Relaxed structures: Mg2SnGeO6

In Mg2SnGeO6, every Ge atom was replaced by Si or Hf. Each began in the structure of Mg2SnGeO6, and the atoms and the lattice relaxed within its symmetry.

Mg2SnHfO6 (R3), relaxed in PBEsol (GPAW):
{"group": "R3", "cell": {"a": 5.286, "c": 14.143}, "sites": [["Hf", "3a", 0, 0, 0.1441], ["Mg", "3a", 0, 0, 0.3555], ["Mg", "3a", 0, 0, 0.6442], ["O", "9b", 0.0027, 0.3003, 0.7514], ["O", "9b", 0.0378, 0.6736, 0.916], ["Sn", "3a", 0, 0, 0.8539]]}

Mg2SnSiO6 (R3), held on the lattice of Mg2SnGeO6, relaxed in PBEsol (GPAW):
{"group": "R3", "cell": {"a": 5.132, "c": 13.873}, "sites": [["Mg", "3a", 0, 0, 0.3614], ["Mg", "3a", 0, 0, 0.6405], ["O", "9b", 0.0067, 0.7218, 0.2424], ["O", "9b", 0.0508, 0.3455, 0.7551], ["Si", "3a", 0, 0, 0.1545], ["Sn", "3a", 0, 0, 0.8511]]}
